Computed properties of Hf4Ti3IrSi8 (Pm)

The starting structure is that of TiSi (Pnma), with 1/2 of the Ti replaced by Hf and 1/8 of the Ti replaced by Ir in one ordered arrangement.

Method
Our DFT code relaxed the cell in r2SCAN, with our DFT code's soft PAW datasets, plane waves to 500 eV, Gaussian smearing of 0.1 eV. That geometry also served for AM05 (VASP). A copy was also relaxed with the machine-learned potential PET-OMat-S.

Computing times, on virtual CPUs of a shared Intel Xeon (Granite Rapids) server
Method | k-points | One run
r2SCAN (our DFT code) | 5×9×3 | 2.4 min on 4 CPUs
r2SCAN (VASP) | 5×9×3 | not given
AM05 (VASP) | 5×9×3 | not given
r2SCAN+SOC (our DFT code) | 5×9×3 | 15 min on 4 CPUs
PET-OMat-S | n/a | under 1 s on 1 CPU
One run is the wall time to compute the 16-atom cell from scratch, at fixed geometry with those k-points, plus any analysis of its bands, orbitals and charges, which differs between methods.

The density of states is a broadened average over interpolated bands, and can be 20% or more from the value at the Fermi level itself.

Structure
Monoclinic, Pm (No. 6), with a = 6.561 Å, b = 3.757 Å, c = 10.167 Å, β = 91.0°
Si 1a (0.473, 0, 0.5755), 1b (0.538, 1/2, 0.9261), 1b (0.053, 1/2, 0.8157), 1a (0.953, 0, 0.6757), 1a (0.473, 0, 0.0753), 1b (0.557, 1/2, 0.4280), 1b (0.024, 1/2, 0.3200), 1a (0.927, 0, 0.1851)
Ti 1a (0.328, 0, 0.8188), 1b (0.680, 1/2, 0.6876), 1a (0.822, 0, 0.4362)
Hf 1b (0.180, 1/2, 0.5597), 1a (0.826, 0, 0.9309), 1a (0.317, 0, 0.3143), 1b (0.172, 1/2, 0.0650)
Ir 1b (0.678, 1/2, 0.1859)

Stability
At 0 K, PET-OMat-S finds no imaginary vibration in a supercell of 64 atoms.

Properties
Method | Formation energy (eV/atom) | Volume per atom (Å³) | Bulk modulus (GPa) | Density of states within 0.4 eV of E_F (states/eV per atom)
r2SCAN | −0.717 | 15.66 | n/a | 0.42
PET-OMat-S | −0.694 | 15.89 | 152 | n/a
AM05 | n/a | n/a | n/a | 0.46

It has no band gap in r2SCAN, and the states at the Fermi level are mainly Ti d and Hf d.